Nb2Mo2Se7Te (Pm)

This crystal was modelled from W2Mo2Se7Te (Pm; itself made from MoSe2 by substitution) by replacing W by Nb.

How was it computed?
Structure relaxed by PBE+D3(BJ) in the program VASP.

Computing times, on virtual CPUs of a shared server
Method | k-points | One run
PBE+D3(BJ) (VASP) | 6×10×3 | 3.1 min on 4 CPUs
HSE06 (VASP) | 3×5×2 | 11 min on 12 CPUs
One run is the wall time to compute the 12-atom cell from scratch, at fixed geometry with those k-points, plus any analysis of its bands, orbitals and charges, which differs between methods.

The density of states is a broadened average over interpolated bands, and can be 20% or more from the value at the Fermi level itself.

Where are the atoms?
Monoclinic, Pm (No. 6), with a = 5.844 Å, b = 3.330 Å, c = 12.940 Å, β = 90.1°
Se 1b (0.667, 1/2, 0.8730), 1a (0.836, 0, 0.3892), 1b (0.664, 1/2, 0.6176), 1a (0.836, 0, 0.1280), 1a (0.164, 0, 0.8724), 1b (0.333, 1/2, 0.3913), 1a (0.165, 0, 0.6179)
Mo 1a (0.832, 0, 0.7447), 1b (0.333, 1/2, 0.7455)
Te 1b (0.338, 1/2, 0.1018)
Nb 1b (0.662, 1/2, 0.2584), 1a (0.171, 0, 0.2602)

What does the calculation predict?
Property | PBE+D3(BJ)
Formation energy (eV/atom) | −0.692
Volume per atom (Å³) | 20.98
Density of states within 0.4 eV of E_F (states/eV per atom) | 0.40

It has no band gap in PBE+D3(BJ). The tight-binding model GFN1-xTB disagrees on the volume per atom, giving 18.76 Å³.